Relaxed structures: AlB7P8

In AlB7P8, every Al atom was replaced by Sc, In or Sb. Each began in the structure of AlB7P8, and the atoms and the lattice relaxed within its symmetry.

ScB7P8 (Pmm2), unstable to distortion according to a learned potential, relaxed in PBE+D3(BJ) (VASP):
{"group": "Pmm2", "cell": {"a": 3.228, "b": 6.444, "c": 11.932}, "sites": [["B", "1a", 0, 0, 0.0001], ["B", "1b", 0, 0.5, 0.0002], ["B", "1b", 0, 0.5, 0.5024], ["B", "1c", 0.5, 0, 0.219], ["B", "1c", 0.5, 0, 0.7815], ["B", "1d", 0.5, 0.5, 0.2481], ["B", "1d", 0.5, 0.5, 0.7519], ["P", "1a", 0, 0, 0.2913], ["P", "1a", 0, 0, 0.8505], ["P", "1b", 0, 0.5, 0.1644], ["P", "1b", 0, 0.5, 0.6665], ["P", "1c", 0.5, 0, 0.0698], ["P", "1c", 0.5, 0, 0.6317], ["P", "1d", 0.5, 0.5, 0.416], ["P", "1d", 0.5, 0.5, 0.9158], ["Sc", "1a", 0, 0, 0.4906]]}

InB7P8 (Pmm2), unstable to distortion according to a learned potential, relaxed in PBE+D3(BJ) (VASP):
{"group": "Pmm2", "cell": {"a": 3.265, "b": 6.879, "c": 11.711}, "sites": [["B", "1a", 0, 0, 0.9971], ["B", "1b", 0, 0.5, 0.0045], ["B", "1b", 0, 0.5, 0.5055], ["B", "1c", 0.5, 0, 0.2206], ["B", "1c", 0.5, 0, 0.774], ["B", "1d", 0.5, 0.5, 0.2537], ["B", "1d", 0.5, 0.5, 0.7553], ["In", "1a", 0, 0, 0.4843], ["P", "1a", 0, 0, 0.2887], ["P", "1a", 0, 0, 0.8444], ["P", "1b", 0, 0.5, 0.1698], ["P", "1b", 0, 0.5, 0.6711], ["P", "1c", 0.5, 0, 0.0677], ["P", "1c", 0.5, 0, 0.6226], ["P", "1d", 0.5, 0.5, 0.4199], ["P", "1d", 0.5, 0.5, 0.9206]]}

SbB7P8 (Pmm2), unstable to distortion according to a learned potential, relaxed in PBE+D3(BJ) (VASP):
{"group": "Pmm2", "cell": {"a": 3.257, "b": 6.628, "c": 11.894}, "sites": [["B", "1a", 0, 0, 0.0026], ["B", "1b", 0, 0.5, 0.4992], ["B", "1b", 0, 0.5, 0.9993], ["B", "1c", 0.5, 0, 0.2211], ["B", "1c", 0.5, 0, 0.7858], ["B", "1d", 0.5, 0.5, 0.2482], ["B", "1d", 0.5, 0.5, 0.75], ["P", "1a", 0, 0, 0.2856], ["P", "1a", 0, 0, 0.8527], ["P", "1b", 0, 0.5, 0.164], ["P", "1b", 0, 0.5, 0.6657], ["P", "1c", 0.5, 0, 0.0713], ["P", "1c", 0.5, 0, 0.6354], ["P", "1d", 0.5, 0.5, 0.4133], ["P", "1d", 0.5, 0.5, 0.9151], ["Sb", "1a", 0, 0, 0.4905]]}
